Relaxed structures: PbSnTi2O6

In PbSnTi2O6, every Sn atom was replaced by Ca, Mn or Ge. Each began in the structure of PbSnTi2O6, and the atoms and the lattice relaxed within its symmetry.

PbGeTi2O6 (P4/mmm), held on the lattice of PbSnTi2O6, relaxed in PBEsol:
{"group": "P4/mmm", "cell": {"a": 3.909, "c": 7.818}, "sites": [["Ge", "1a", 0, 0, 0], ["O", "1c", 0.5, 0.5, 0], ["O", "1d", 0.5, 0.5, 0.5], ["O", "4i", 0, 0.5, 0.2412], ["Pb", "1b", 0, 0, 0.5], ["Ti", "2h", 0.5, 0.5, 0.244]]}
